Relaxed structures: RhAu2Bi4

One point defect at a time was put into RhAu2Bi4: Bi-on-Rh antisite; Au vacancy (next to 6 Bi and 2 Rh); Rh-on-Au antisite (next to 2 Au and 6 Bi). The perfect cell has 28 atoms. Its lattice was held, and the atoms relaxed.

RhAu2Bi4 (C2/m), relaxed in PBEsol:
{"group": "C2/m", "cell": {"a": 10.311, "b": 8.802, "c": 9.056, "beta": 123.66}, "sites": [["Au", "2a", 0, 0, 0], ["Au", "2c", 0, 0, 0.5], ["Au", "4e", 0.25, 0.25, 0], ["Bi", "4i", 0.1403, 0.5, 0.7219], ["Bi", "4i", 0.2029, 0.5, 0.1584], ["Bi", "8j", 0.08, 0.2035, 0.3057], ["Rh", "4i", 0.1862, 0.5, 0.4488]]}

A neutral Bi-on-Rh antisite in RhAu2Bi4 (C2/m), 28-atom cell, relaxed in r2SCAN:
28
Lattice="0 8.8089 0 -5.1098 0 7.552 5.4916 0 7.5789" pbc="T T T"
Bi -0.971 1.895 2.282
Bi -0.971 6.914 2.282
Rh -0.379 4.404 3.437
Bi 1.622 0 3.886
Au 2.57 4.404 3.855
Bi 0.812 2.691 5.385
Bi -2.273 4.404 5.352
Bi 0.812 6.118 5.385
Bi -1.114 0 5.793
Bi 3.592 0 6.186
Bi 4.028 4.404 6.386
Au -2.108 2.435 7.34
Au -2.108 6.374 7.34
Au 2.585 2.309 7.712
Au 0.133 4.404 7.749
Au 2.585 6.499 7.712
Au -4.85 0 7.906
Bi -2.192 0 8.717
Bi 1.218 0 8.748
Bi -3.756 4.404 8.771
Bi 2.437 4.404 9.761
Bi -0.701 2.649 10.109
Bi -0.701 6.16 10.109
Rh -0.459 0 11.037
Au 2.694 0 11.151
Rh 0.662 4.404 11.848
Bi 1.09 1.793 12.796
Bi 1.09 7.015 12.796

A neutral Bi-on-Rh antisite in RhAu2Bi4 (C2/m), 28-atom cell, relaxed in PBEsol:
28
Lattice="0 8.8025 0 -5.0041 0 7.5473 5.3069 0 7.5261" pbc="T T T"
Au 0.229 0 0.352
Bi -0.961 1.869 2.282
Bi -0.961 6.934 2.282
Rh -0.354 4.401 3.389
Bi 1.582 0 3.752
Au 2.531 4.401 3.835
Bi 0.777 2.669 5.3
Bi -2.229 4.401 5.321
Bi 0.777 6.133 5.3
Bi -1.079 0 5.712
Bi 3.364 0 6.192
Bi 3.927 4.401 6.454
Au -1.972 2.465 7.315
Au -1.972 6.337 7.315
Au 2.385 2.339 7.697
Au 0.148 4.401 7.667
Au 2.385 6.463 7.697
Bi -2.121 0 8.607
Bi 1.104 0 8.705
Bi -3.703 4.401 8.706
Bi 2.3 4.401 9.738
Bi -0.708 2.617 10.07
Bi -0.708 6.185 10.07
Rh -0.498 0 11.065
Au 2.491 0 11.117
Rh 0.514 4.401 11.821
Bi 0.994 1.795 12.859
Bi 0.994 7.008 12.859

A neutral Au vacancy (next to 6 Bi and 2 Rh) in RhAu2Bi4 (C2/m), 28-atom cell, relaxed in r2SCAN:
{"group": "P2/m", "cell": {"a": 9.118, "b": 8.809, "c": 9.359, "beta": 109.99}, "sites": [["Au", "1a", 0, 0, 0], ["Au", "1f", 0, 0.5, 0.5], ["Au", "1h", 0.5, 0.5, 0.5], ["Au", "4o", 0.2048, 0.2335, 0.1898], ["Bi", "2m", 0.0575, 0, 0.3392], ["Bi", "2m", 0.4525, 0, 0.3207], ["Bi", "2n", 0.0174, 0.5, 0.1969], ["Bi", "2n", 0.3949, 0.5, 0.1389], ["Bi", "4o", 0.2675, 0.2966, 0.5528], ["Bi", "4o", 0.3095, 0.1992, 0.913], ["Rh", "2m", 0.2428, 0, 0.6626], ["Rh", "2n", 0.2863, 0.5, 0.8092]]}

A neutral Au vacancy (next to 6 Bi and 2 Rh) in RhAu2Bi4 (C2/m), 28-atom cell, relaxed in PBEsol:
{"group": "P2/m", "cell": {"a": 9.056, "b": 8.802, "c": 9.209, "beta": 111.27}, "sites": [["Au", "1a", 0, 0, 0], ["Au", "1f", 0, 0.5, 0.5], ["Au", "1h", 0.5, 0.5, 0.5], ["Au", "4o", 0.2003, 0.2343, 0.1799], ["Bi", "2m", 0.05, 0, 0.3345], ["Bi", "2m", 0.4437, 0, 0.3138], ["Bi", "2n", 0.0152, 0.5, 0.1905], ["Bi", "2n", 0.3954, 0.5, 0.1386], ["Bi", "4o", 0.2672, 0.2957, 0.5412], ["Bi", "4o", 0.3078, 0.1998, 0.9072], ["Rh", "2m", 0.2477, 0, 0.6562], ["Rh", "2n", 0.2817, 0.5, 0.7993]]}

A neutral Rh-on-Au antisite (next to 2 Au and 6 Bi) in RhAu2Bi4 (C2/m), 28-atom cell, relaxed in r2SCAN:
28
Lattice="0 8.8089 0 -5.1098 0 7.552 5.4916 0 7.5789" pbc="T T T"
Bi -0.674 7.028 2.308
Bi -0.728 1.788 2.358
Rh -0.356 4.401 3.353
Au 2.721 4.449 3.772
Au -2.53 8.764 3.793
Rh 0.547 0.003 4.213
Bi 0.919 2.617 5.207
Bi 0.865 6.185 5.257
Bi -2.243 4.317 5.422
Bi 3.08 8.788 5.515
Bi 4.107 4.406 6.276
Bi -1.207 0.091 6.367
Au -0.044 4.269 7.504
Au -4.875 0.135 7.613
Rh -2.459 2.202 7.559
Au 2.841 2.202 7.572
Au -2.459 6.607 7.559
Au 2.841 6.607 7.572
Bi -3.712 4.314 8.75
Bi 1.575 8.808 8.869
Bi 2.602 4.425 9.629
Bi -2.676 0.088 9.696
Bi -0.637 2.586 9.81
Bi -0.534 6.223 9.862
Rh -0.148 8.802 11.046
Rh 0.721 4.412 11.65
Bi 1.107 6.99 12.835
Bi 1.21 1.818 12.886

A neutral Rh-on-Au antisite (next to 2 Au and 6 Bi) in RhAu2Bi4 (C2/m), 28-atom cell, relaxed in PBEsol:
28
Lattice="0 8.8025 0 -5.0041 0 7.5473 5.3069 0 7.5261" pbc="T T T"
Bi -0.704 1.792 2.319
Bi -0.644 7.014 2.27
Rh -0.313 4.401 3.347
Au 2.628 4.454 3.756
Au -2.477 8.75 3.781
Rh 0.465 0 4.19
Bi 0.855 2.609 5.218
Bi 0.795 6.19 5.267
Bi -2.201 4.319 5.41
Bi 2.991 8.789 5.495
Bi 4.004 4.402 6.296
Bi -1.177 0.092 6.4
Rh -2.426 2.201 7.542
Au 2.729 2.201 7.531
Au -0.073 4.285 7.498
Au -2.426 6.602 7.542
Au 2.729 6.602 7.531
Au -4.78 0.116 7.586
Bi -3.676 4.309 8.684
Bi 1.455 -0.001 8.767
Bi 2.467 4.415 9.568
Bi -2.651 0.082 9.674
Bi -0.637 2.583 9.78
Bi -0.551 6.227 9.807
Rh -0.139 0.002 11.005
Rh 0.593 4.4 11.605
Bi 1.091 1.819 12.83
Bi 1.005 6.976 12.803
